Relaxed structures: HfTiO4

In HfTiO4, every O atom was replaced by S or Se. Each began in the structure of HfTiO4, and the atoms and the lattice relaxed within its symmetry.

HfTiO4 (P-4m2), unstable to distortion according to a learned potential, relaxed in PBE:
{"group": "P-4m2", "cell": {"a": 3.505, "c": 5.267}, "sites": [["Hf", "1a", 0, 0, 0], ["O", "2g", 0, 0.5, 0.1874], ["O", "2g", 0, 0.5, 0.6657], ["Ti", "1c", 0.5, 0.5, 0.5]]}
